Relaxed structures: PtSbSe

In PtSbSe, every Pt atom was replaced by Pd, Sn or Ir. Each began in the structure of PtSbSe, and the atoms and the lattice relaxed within its symmetry.

PdSbSe (Pmn21), relaxed in PBEsol (our DFT code):
{"group": "Pmn2_1", "cell": {"a": 4.029, "b": 5.16, "c": 6.297}, "sites": [["Pd", "2a", 0, 0.2587, 0.0005], ["Sb", "2a", 0, 0.0371, 0.3761], ["Se", "2a", 0, 0.4553, 0.628]]}

PdSbSe (Pmn21), relaxed in BEEF-vdW (VASP):
{"group": "Pmn2_1", "cell": {"a": 4.13, "b": 5.277, "c": 6.481}, "sites": [["Pd", "2a", 0, 0.253, 0.0011], ["Sb", "2a", 0, 0.0399, 0.3779], ["Se", "2a", 0, 0.449, 0.6256]]}

SnSbSe (Pmn21), relaxed in PBEsol (our DFT code):
{"group": "Pmn2_1", "cell": {"a": 4.517, "b": 5.718, "c": 6.996}, "sites": [["Sb", "2a", 0, 0.0656, 0.3963], ["Se", "2a", 0, 0.4344, 0.6076], ["Sn", "2a", 0, 0.2478, 0.0007]]}

SnSbSe (Pmn21), relaxed in BEEF-vdW (VASP):
{"group": "Pmn2_1", "cell": {"a": 4.67, "b": 5.85, "c": 7.233}, "sites": [["Sb", "2a", 0, 0.0654, 0.3969], ["Se", "2a", 0, 0.4266, 0.6057], ["Sn", "2a", 0, 0.2435, 0.002]]}

IrSbSe (Pmn21), relaxed in PBEsol (our DFT code):
{"group": "Pmn2_1", "cell": {"a": 3.932, "b": 5.066, "c": 6.18}, "sites": [["Ir", "2a", 0, 0.2611, 0.002], ["Sb", "2a", 0, 0.0314, 0.3731], ["Se", "2a", 0, 0.4579, 0.6295]]}

IrSbSe (Pmn21), relaxed in BEEF-vdW (VASP):
{"group": "Pmn2_1", "cell": {"a": 3.993, "b": 5.174, "c": 6.299}, "sites": [["Ir", "2a", 0, 0.2561, 0.0025], ["Sb", "2a", 0, 0.0319, 0.3733], ["Se", "2a", 0, 0.4555, 0.6288]]}
